Relaxed structures: TiMo2C3

Biaxial strain was applied to TiMo2C3 in the (0001) plane. Positive strain is tensile. The atoms and the rest of the lattice relaxed, so that the only stress is the imposed one.

TiMo2C3 (P-6m2), +1.5% biaxial strain in the (0001) plane, relaxed in PBE (GPAW):
{"group": "P-6m2", "cell": {"a": 2.988, "c": 16.676}, "sites": [["C", "1c", "1/3", "2/3", 0], ["C", "1d", "1/3", "2/3", 0.5], ["C", "2h", "1/3", "2/3", 0.1668], ["C", "2h", "1/3", "2/3", 0.3309], ["Mo", "2g", 0, 0, 0.084], ["Mo", "2g", 0, 0, 0.2522], ["Ti", "2g", 0, 0, 0.4191]]}

TiMo2C3 (P-6m2), +3% biaxial strain in the (0001) plane, relaxed in PBE (GPAW):
{"group": "P-6m2", "cell": {"a": 3.032, "c": 16.593}, "sites": [["C", "1c", "1/3", "2/3", 0], ["C", "1d", "1/3", "2/3", 0.5], ["C", "2h", "1/3", "2/3", 0.1667], ["C", "2h", "1/3", "2/3", 0.3305], ["Mo", "2g", 0, 0, 0.0839], ["Mo", "2g", 0, 0, 0.2522], ["Ti", "2g", 0, 0, 0.4191]]}

TiMo2C3 (P-6m2), +4.5% biaxial strain in the (0001) plane, relaxed in PBE (GPAW):
{"group": "P-6m2", "cell": {"a": 3.076, "c": 16.519}, "sites": [["C", "1c", "1/3", "2/3", 0], ["C", "1d", "1/3", "2/3", 0.5], ["C", "2h", "1/3", "2/3", 0.1666], ["C", "2h", "1/3", "2/3", 0.3301], ["Mo", "2g", 0, 0, 0.0839], ["Mo", "2g", 0, 0, 0.2522], ["Ti", "2g", 0, 0, 0.4191]]}

TiMo2C3 (P-6m2), +4.5% biaxial strain in the (0001) plane, other dimensions held, relaxed in PBE (GPAW):
{"group": "P-6m2", "cell": {"a": 3.076, "c": 16.769}, "sites": [["C", "1c", "1/3", "2/3", 0], ["C", "1d", "1/3", "2/3", 0.5], ["C", "2h", "1/3", "2/3", 0.1662], ["C", "2h", "1/3", "2/3", 0.3294], ["Mo", "2g", 0, 0, 0.0838], ["Mo", "2g", 0, 0, 0.2518], ["Ti", "2g", 0, 0, 0.419]]}
